Orthorhombic NiAgCu3 from first principles

The starting structure is that of Cu (Fm-3m), with 1/5 of the Cu replaced by Ag and 1/5 of the Cu replaced by Ni in one ordered arrangement.

How was it computed?
Our DFT code relaxed the cell in r2SCAN, with our DFT code's soft PAW datasets, plane waves to 500 eV, Gaussian smearing of 0.1 eV. A copy was also relaxed with the hybrid HSE06 (our DFT code) and PBEsol (our DFT code).

Computing times, on virtual CPUs of a shared AMD EPYC server
Method | k-points | One run
r2SCAN (our DFT code) | 14×14×14 | 3.6 min on 1 CPU
PBEsol (our DFT code) | 14×14×14 | 2.6 min on 1 CPU
MS1 (VASP) | 14×14×14 | not given
r2SCAN+rVV10 (our DFT code) | 14×14×14 | 3.6 min on 2 CPUs
HSE06 (our DFT code) | 11×11×11 | 58 s on 12 CPUs
One run is the wall time to compute the 5-atom cell from scratch, at fixed geometry with those k-points, plus any analysis of its bands, orbitals and charges, which differs between methods.

The properties listed below are for a state with no moment on Ni. HSE06 tends to make a metal's bands too wide and its moments too large, so a GGA is often nearer to measurement. The density of states is a broadened average over interpolated bands, and can be 20% or more from the value at the Fermi level itself.

What does the calculation predict?
Property | r2SCAN | HSE06 | PBEsol
Formation energy (eV/atom) | 0.106 | 0.115 | 0.082
Volume per atom (Å³) | 12.41 | 12.82 | 12.21
Bulk modulus (GPa) | n/a | n/a | 163
Density of states at E_F (states/eV per atom) | 0.42 | 0.28 | 0.46
Shear modulus (GPa) | n/a | n/a | 48
Debye temperature from elasticity (K) | n/a | n/a | 324
Highest phonon at Γ (cm⁻¹) | 259 | 243 | 258

It has no band gap in r2SCAN. It has none in HSE06 either. The force field EAM disagrees on the bulk modulus, giving 119 GPa. The hybrid HISS in our DFT code has no result, as it relaxes the parent to another structure. The machine-learned potential SevenNet-l3i5 has no result, as it relaxes the parent to another structure.

What is known of its stability?
At 0 K, r2SCAN finds no imaginary vibration at the zone centre. In r2SCAN it is unstable against its elements.

Where are the atoms?
The crystal is orthorhombic (Imm2). Its primitive cell in extended XYZ format, in Å:
5
Lattice="-2.7065 0 0 0 -3.2908 0 1.3532 1.6454 6.9686" pbc="T T T"
Ni 0 0 0.053
Cu -1.353 -1.645 1.322
Cu 0 0 2.576
Cu 0 0 5.792
Ag -1.353 -1.645 4.195